Relaxed structures: HfTiO4

In HfTiO4, every Ti atom was replaced by Ge, Zr or Sn. Each began in the structure of HfTiO4, and the atoms and the lattice relaxed within its symmetry.

HfSnO4 (P-4m2), held on the lattice of HfTiO4, relaxed in PBE (VASP):
{"group": "P-4m2", "cell": {"a": 3.501, "c": 5.234}, "sites": [["Hf", "1c", 0.5, 0.5, 0.5], ["O", "2g", 0, 0.5, 0.1964], ["O", "2g", 0, 0.5, 0.6916], ["Sn", "1a", 0, 0, 0]]}
